Ti2Sn3S5Se5 (Cm)

The starting structure is that of SnS2 (P-3m1), with 1/2 of the S replaced by Se and 2/5 of the Sn replaced by Ti in one ordered arrangement.

How was it computed?
We optimised the atoms and lattice with plane-wave r2SCAN+D3(BJ) in VASP, keeping the symmetry. We then ran the hybrid PBE0 (VASP) on the result.

Computing times, on virtual CPUs of a shared Intel Xeon server
Method | k-points | One run
r2SCAN+D3(BJ) (VASP) | 7×4×7 | not given
r2SCAN+D3(BJ) (GPAW) | 7×4×7 | 36 min on 8 CPUs
TASK (GPAW) | 7×4×7 | 23 min on 8 CPUs
PBE0 (VASP) | 4×3×4 | not given
One run is the wall time to compute the 15-atom cell from scratch, at fixed geometry with those k-points, plus any analysis of its bands, orbitals and charges, which differs between methods.

The PBE0 k-mesh misses a band edge, which was reached by a step of 0.08 eV along the r2SCAN+D3(BJ) bands. The formation energy's elemental references include the S8 molecule.

Where are the atoms?
data_Ti2Sn3S5Se5
_symmetry_space_group_name_H-M 'Cm'
_symmetry_Int_Tables_number 8
_cell_length_a 31.738
_cell_length_b 3.644
_cell_length_c 6.031
_cell_angle_alpha 90
_cell_angle_beta 90.42
_cell_angle_gamma 90
loop_
_atom_site_label
_atom_site_fract_x
_atom_site_fract_y
_atom_site_fract_z
S1 0.9287 0 0.2388
S2 0.4609 0 0.768
S3 0.8701 0 0.78
S4 0.1334 0 0.2379
S5 0.0638 0 0.7571
Ti1 0.3981 0 0.0227
Ti2 0.8067 0 0.9727
Se1 0.3331 0 0.2474
Se2 0.7395 0 0.2458
Se3 0.2726 0 0.74
Se4 0.6664 0 0.7305
Se5 0.5308 0 0.2652
Sn1 0.9965 0 0.9947
Sn2 0.201 0 0.0008
Sn3 0.5985 0 0.9983

What does the calculation predict?
Band gap (eV): r2SCAN+D3(BJ) gives 0.50, PBE0 gives 1.55
Formation energy (eV/atom): r2SCAN+D3(BJ) gives −0.848
Volume per atom (Å³): r2SCAN+D3(BJ) gives 23.25
Harmonic-mean electron mass (m_e): r2SCAN+D3(BJ) gives 0.993

In r2SCAN+D3(BJ) the gap is indirect; the valence edge is mainly Se p.

What is known of its stability?
At 0 K, the machine-learned potential PET-OMat-S+D3(BJ) finds a vibration that is very soft or unstable.